Relaxed structures: CoNiCu4

In CoNiCu4, every Cu atom was replaced by Ru, Ag or Ir. Each began in the structure of CoNiCu4, and the atoms and the lattice relaxed within its symmetry.

CoNiCu4 (P4/mmm), spin-polarized, relaxed in r2SCAN:
{"group": "P4/mmm", "cell": {"a": 2.477, "c": 10.916}, "sites": [["Co", "1d", 0.5, 0.5, 0.5], ["Cu", "2g", 0, 0, 0.3304], ["Cu", "2h", 0.5, 0.5, 0.1616], ["Ni", "1a", 0, 0, 0]]}

CoNiCu4 (P4/mmm), spin-polarized, relaxed in PBEsol:
{"group": "P4/mmm", "cell": {"a": 2.468, "c": 10.819}, "sites": [["Co", "1d", 0.5, 0.5, 0.5], ["Cu", "2g", 0, 0, 0.3328], ["Cu", "2h", 0.5, 0.5, 0.1629], ["Ni", "1a", 0, 0, 0]]}

CoNiCu4 (P4/mmm), spin-polarized, relaxed in r2SCAN+rVV10:
{"group": "P4/mmm", "cell": {"a": 2.467, "c": 10.871}, "sites": [["Co", "1d", 0.5, 0.5, 0.5], ["Cu", "2g", 0, 0, 0.3304], ["Cu", "2h", 0.5, 0.5, 0.1617], ["Ni", "1a", 0, 0, 0]]}

CoNiCu4 (P4/mmm), spin-polarized, relaxed in HSE06 (doubtful):
{"group": "P4/mmm", "cell": {"a": 2.528, "c": 11.182}, "sites": [["Co", "1d", 0.5, 0.5, 0.5], ["Cu", "2g", 0, 0, 0.3274], ["Cu", "2h", 0.5, 0.5, 0.1599], ["Ni", "1a", 0, 0, 0]]}

CoNiRu4 (P4/mmm), relaxed in PBEsol (doubtful: two programs disagree under PBEsol):
{"group": "P4/mmm", "cell": {"a": 2.616, "c": 10.858}, "sites": [["Co", "1d", 0.5, 0.5, 0.5], ["Ni", "1a", 0, 0, 0], ["Ru", "2g", 0, 0, 0.3363], ["Ru", "2h", 0.5, 0.5, 0.1668]]}

CoNiRu4 (P4/mmm), relaxed in r2SCAN+rVV10:
{"group": "P4/mmm", "cell": {"a": 2.62, "c": 10.859}, "sites": [["Co", "1d", 0.5, 0.5, 0.5], ["Ni", "1a", 0, 0, 0], ["Ru", "2g", 0, 0, 0.3364], ["Ru", "2h", 0.5, 0.5, 0.1663]]}

CoNiRu4 (P4/mmm), relaxed in HSE06:
{"group": "P4/mmm", "cell": {"a": 2.608, "c": 10.866}, "sites": [["Co", "1d", 0.5, 0.5, 0.5], ["Ni", "1a", 0, 0, 0], ["Ru", "2g", 0, 0, 0.3353], ["Ru", "2h", 0.5, 0.5, 0.1672]]}

CoNiAg4 (P4/mmm), spin-polarized, unstable to distortion according to a learned potential, relaxed in PBEsol:
{"group": "P4/mmm", "cell": {"a": 2.739, "c": 11.663}, "sites": [["Ag", "2g", 0, 0, 0.3397], ["Ag", "2h", 0.5, 0.5, 0.1549], ["Co", "1d", 0.5, 0.5, 0.5], ["Ni", "1a", 0, 0, 0]]}

CoNiAg4 (P4/mmm), spin-polarized, unstable to distortion according to a learned potential, relaxed in r2SCAN+rVV10:
{"group": "P4/mmm", "cell": {"a": 2.766, "c": 11.68}, "sites": [["Ag", "2g", 0, 0, 0.3372], ["Ag", "2h", 0.5, 0.5, 0.1527], ["Co", "1d", 0.5, 0.5, 0.5], ["Ni", "1a", 0, 0, 0]]}

CoNiAg4 (P4/mmm), spin-polarized, unstable to distortion according to a learned potential, relaxed in HSE06 (doubtful):
{"group": "P4/mmm", "cell": {"a": 2.825, "c": 12.136}, "sites": [["Ag", "2g", 0, 0, 0.3364], ["Ag", "2h", 0.5, 0.5, 0.1549], ["Co", "1d", 0.5, 0.5, 0.5], ["Ni", "1a", 0, 0, 0]]}

CoNiIr4 (P4/mmm), spin-polarized, relaxed in PBEsol (doubtful: two programs disagree under PBEsol):
{"group": "P4/mmm", "cell": {"a": 2.671, "c": 10.839}, "sites": [["Co", "1d", 0.5, 0.5, 0.5], ["Ir", "2g", 0, 0, 0.3372], ["Ir", "2h", 0.5, 0.5, 0.1628], ["Ni", "1a", 0, 0, 0]]}

CoNiIr4 (P4/mmm), spin-polarized, relaxed in r2SCAN+rVV10:
{"group": "P4/mmm", "cell": {"a": 2.68, "c": 10.853}, "sites": [["Co", "1d", 0.5, 0.5, 0.5], ["Ir", "2g", 0, 0, 0.3363], ["Ir", "2h", 0.5, 0.5, 0.1616], ["Ni", "1a", 0, 0, 0]]}

CoNiIr4 (P4/mmm), spin-polarized, relaxed in HSE06 (doubtful):
{"group": "P4/mmm", "cell": {"a": 2.694, "c": 11.186}, "sites": [["Co", "1d", 0.5, 0.5, 0.5], ["Ir", "2g", 0, 0, 0.3289], ["Ir", "2h", 0.5, 0.5, 0.166], ["Ni", "1a", 0, 0, 0]]}

CoNiAg4 (P4/mmm), held on the lattice of CoNiCu4, spin-polarized, relaxed in r2SCAN:
{"group": "P4/mmm", "cell": {"a": 2.477, "c": 10.917}, "sites": [["Ag", "2g", 0, 0, 0.3386], ["Ag", "2h", 0.5, 0.5, 0.1566], ["Co", "1d", 0.5, 0.5, 0.5], ["Ni", "1a", 0, 0, 0]]}

CoNiAg4 (P4/mmm), held on the lattice of CoNiCu4, spin-polarized, relaxed in PBEsol:
{"group": "P4/mmm", "cell": {"a": 2.468, "c": 10.819}, "sites": [["Ag", "2g", 0, 0, 0.3397], ["Ag", "2h", 0.5, 0.5, 0.1574], ["Co", "1d", 0.5, 0.5, 0.5], ["Ni", "1a", 0, 0, 0]]}

CoNiAg4 (P4/mmm), held on the lattice of CoNiCu4, spin-polarized, relaxed in r2SCAN+rVV10:
{"group": "P4/mmm", "cell": {"a": 2.467, "c": 10.872}, "sites": [["Ag", "2g", 0, 0, 0.3386], ["Ag", "2h", 0.5, 0.5, 0.1566], ["Co", "1d", 0.5, 0.5, 0.5], ["Ni", "1a", 0, 0, 0]]}

CoNiAg4 (P4/mmm), held on the lattice of CoNiCu4, spin-polarized, relaxed in HSE06 (doubtful):
{"group": "P4/mmm", "cell": {"a": 2.528, "c": 11.183}, "sites": [["Ag", "2g", 0, 0, 0.3365], ["Ag", "2h", 0.5, 0.5, 0.1554], ["Co", "1d", 0.5, 0.5, 0.5], ["Ni", "1a", 0, 0, 0]]}
